Relaxed structures: V2Sn3Se10

Hydrostatic pressure was applied to V2Sn3Se10. The atoms and the lattice relaxed at each pressure.

V2Sn3Se10 (P-3m1), spin-polarized, unstable to distortion according to a learned potential, relaxed in r2SCAN+D3(BJ):
{"group": "P-3m1", "cell": {"a": 3.711, "c": 30.067}, "sites": [["Se", "2d", "1/3", "2/3", 0.0536], ["Se", "2d", "1/3", "2/3", 0.2434], ["Se", "2d", "1/3", "2/3", 0.4479], ["Se", "2d", "1/3", "2/3", 0.6592], ["Se", "2d", "1/3", "2/3", 0.8493], ["Sn", "1a", 0, 0, 0], ["Sn", "2c", 0, 0, 0.3943], ["V", "2c", 0, 0, 0.1971]]}

V2Sn3Se10 (P-3m1), spin-polarized, unstable to distortion according to a learned potential, relaxed in rVV10:
{"group": "P-3m1", "cell": {"a": 3.793, "c": 29.682}, "sites": [["Se", "2d", "1/3", "2/3", 0.0558], ["Se", "2d", "1/3", "2/3", 0.2442], ["Se", "2d", "1/3", "2/3", 0.4502], ["Se", "2d", "1/3", "2/3", 0.6614], ["Se", "2d", "1/3", "2/3", 0.8497], ["Sn", "1a", 0, 0, 0], ["Sn", "2c", 0, 0, 0.3944], ["V", "2c", 0, 0, 0.1973]]}

V2Sn3Se10 (P-3m1), at 2 GPa, spin-polarized, relaxed in r2SCAN+D3(BJ):
{"group": "P-3m1", "cell": {"a": 3.681, "c": 28.925}, "sites": [["Se", "2d", "1/3", "2/3", 0.0558], ["Se", "2d", "1/3", "2/3", 0.2452], ["Se", "2d", "1/3", "2/3", 0.4502], ["Se", "2d", "1/3", "2/3", 0.6612], ["Se", "2d", "1/3", "2/3", 0.8507], ["Sn", "1a", 0, 0, 0], ["Sn", "2c", 0, 0, 0.3945], ["V", "2c", 0, 0, 0.1973]]}

V2Sn3Se10 (P-3m1), at 2 GPa, spin-polarized, relaxed in rVV10:
{"group": "P-3m1", "cell": {"a": 3.757, "c": 28.874}, "sites": [["Se", "2d", "1/3", "2/3", 0.0573], ["Se", "2d", "1/3", "2/3", 0.2459], ["Se", "2d", "1/3", "2/3", 0.4524], ["Se", "2d", "1/3", "2/3", 0.6623], ["Se", "2d", "1/3", "2/3", 0.8508], ["Sn", "1a", 0, 0, 0], ["Sn", "2c", 0, 0, 0.395], ["V", "2c", 0, 0, 0.1976]]}

V2Sn3Se10 (P-3m1), at 4 GPa, spin-polarized, relaxed in r2SCAN+D3(BJ):
{"group": "P-3m1", "cell": {"a": 3.654, "c": 28.316}, "sites": [["Se", "2d", "1/3", "2/3", 0.057], ["Se", "2d", "1/3", "2/3", 0.2463], ["Se", "2d", "1/3", "2/3", 0.4517], ["Se", "2d", "1/3", "2/3", 0.6622], ["Se", "2d", "1/3", "2/3", 0.8516], ["Sn", "1a", 0, 0, 0], ["Sn", "2c", 0, 0, 0.3947], ["V", "2c", 0, 0, 0.1974]]}

V2Sn3Se10 (P-3m1), at 4 GPa, spin-polarized, relaxed in rVV10:
{"group": "P-3m1", "cell": {"a": 3.725, "c": 28.364}, "sites": [["Se", "2d", "1/3", "2/3", 0.0583], ["Se", "2d", "1/3", "2/3", 0.247], ["Se", "2d", "1/3", "2/3", 0.4537], ["Se", "2d", "1/3", "2/3", 0.6631], ["Se", "2d", "1/3", "2/3", 0.8516], ["Sn", "1a", 0, 0, 0], ["Sn", "2c", 0, 0, 0.3952], ["V", "2c", 0, 0, 0.1978]]}

V2Sn3Se10 (P-3m1), at 8 GPa, spin-polarized, relaxed in r2SCAN+D3(BJ):
{"group": "P-3m1", "cell": {"a": 3.605, "c": 27.554}, "sites": [["Se", "2d", "1/3", "2/3", 0.0586], ["Se", "2d", "1/3", "2/3", 0.2479], ["Se", "2d", "1/3", "2/3", 0.4536], ["Se", "2d", "1/3", "2/3", 0.6635], ["Se", "2d", "1/3", "2/3", 0.8527], ["Sn", "1a", 0, 0, 0], ["Sn", "2c", 0, 0, 0.3949], ["V", "2c", 0, 0, 0.1976]]}

V2Sn3Se10 (P-3m1), at 8 GPa, spin-polarized, relaxed in rVV10:
{"group": "P-3m1", "cell": {"a": 3.668, "c": 27.698}, "sites": [["Se", "2d", "1/3", "2/3", 0.0597], ["Se", "2d", "1/3", "2/3", 0.2485], ["Se", "2d", "1/3", "2/3", 0.4554], ["Se", "2d", "1/3", "2/3", 0.6642], ["Se", "2d", "1/3", "2/3", 0.8527], ["Sn", "1a", 0, 0, 0], ["Sn", "2c", 0, 0, 0.3955], ["V", "2c", 0, 0, 0.1979]]}
